Crystal record: Sn2NbVO8F2 (Cm)

This crystal was modelled from ZrVO4F (C2/m) by replacing 50% of the V by Nb in an ordered pattern, then replacing Zr by Sn.

HSE06: hybrid DFT (VASP), gave the structure
r2SCAN: meta-GGA DFT (VASP), relaxed for itself
PET-OMAD-S: machine-learned potential, relaxed for itself

Computing times, on virtual CPUs of a shared Intel Xeon server
Method | k-points | One run
HSE06 (VASP) | 2×2×2 | 6.3 min on 8 CPUs
r2SCAN (VASP) | 5×5×4 | 3.4 min on 12 CPUs
HSE12s (VASP) | 3×3×2 | 7.4 min on 16 CPUs
PET-OMAD-S | n/a | under 1 s on 1 CPU
One run is the wall time to compute the 14-atom cell from scratch, at fixed geometry with those k-points, plus any analysis of its bands, orbitals and charges, which differs between methods. Semilocal runs correct the energies, forces and stresses of HSE06 (VASP) for a coarse k-mesh, and a single run's time leaves them out.

An atom moved by 1.2 Å as the cell relaxed, so its bonds may not be those that it was built with. The cell's proportions changed by 45% as it relaxed. The HSE06 k-mesh is coarse, which can put its gap about 0.1 eV off.

Monoclinic, Cm (No. 8), with a = 9.000 Å, b = 6.852 Å, c = 8.542 Å, β = 120.9°
O 2a (0.206, 0, 0.452), 2a (0.778, 0, 0.531), 2a (0.431, 0, 0.267), 2a (0.575, 0, 0.726), 4b (0.167, 0.297, 0.208), 4b (0.334, 0.215, 0.806)
F 2a (0.095, 0, 0.930), 2a (0.914, 0, 0.071)
Nb 2a (0.362, 0, 0.697)
V 2a (0.634, 0, 0.301)
Sn 2a (0.184, 0, 0.208), 2a (0.819, 0, 0.789)

Property | Method and value
Band gap (eV) | HSE06 gives 4.92, r2SCAN gives 3.62
Formation energy (eV/atom) | HSE06 gives −2.284, r2SCAN gives −2.394
Volume per atom (Å³) | HSE06 gives 16.13, r2SCAN gives 15.84, PET-OMAD-S gives 16.03

In HSE06 the gap is nearly direct; the valence edge is mainly O p. mBJ in the program VASP has no result, as it failed a test of convergence.

At 0 K, PET-OMAD-S finds it unstable, with imaginary vibration at the zone centre (down to 51i cm⁻¹).